Orthorhombic Hg4SeS3 from first principles

This crystal was modelled from Hg4SeTe3 (Pmm2; itself made from Cd4SeTe3 by substitution) by replacing Te by S.

Structure relaxed by PBEsol in the program VASP. Relaxed separately: the machine-learned potential PET-OMat-S.

Computing times, on virtual CPUs of a shared server
Method | k-points | One run
PBEsol (VASP) | 6×3×4 | not given
r2SCAN (GPAW) | 6×3×4 | 3.4 min on 4 CPUs
PET-OMat-S | n/a | under 1 s on 1 CPU
One run is the wall time to compute the 8-atom cell from scratch, at fixed geometry with those k-points, plus any analysis of its bands, orbitals and charges, which differs between methods.

The formation energy's elemental references include the S8 molecule.

data_Hg4SeS3
_symmetry_space_group_name_H-M 'Pmm2'
_symmetry_Int_Tables_number 25
_cell_length_a 4.206
_cell_length_b 8.423
_cell_length_c 5.954
_cell_angle_alpha 90
_cell_angle_beta 90
_cell_angle_gamma 90
loop_
_atom_site_label
_atom_site_fract_x
_atom_site_fract_y
_atom_site_fract_z
Se1 0.5 0 0.7496
S1 0 0.2554 0.2497
S2 0.5 0.5 0.7502
Hg1 0 0 0.0202
Hg2 0.5 0.2571 0.4938
Hg3 0 0.5 0.9929

Property | PBEsol | PET-OMat-S
Formation energy (eV/atom) | −0.178 | −0.138
Volume per atom (Å³) | 26.36 | 27.90
Bulk modulus (GPa) | 58 | 47

It has no band gap in PBEsol.

At 0 K, PBEsol finds no imaginary vibration at the zone centre.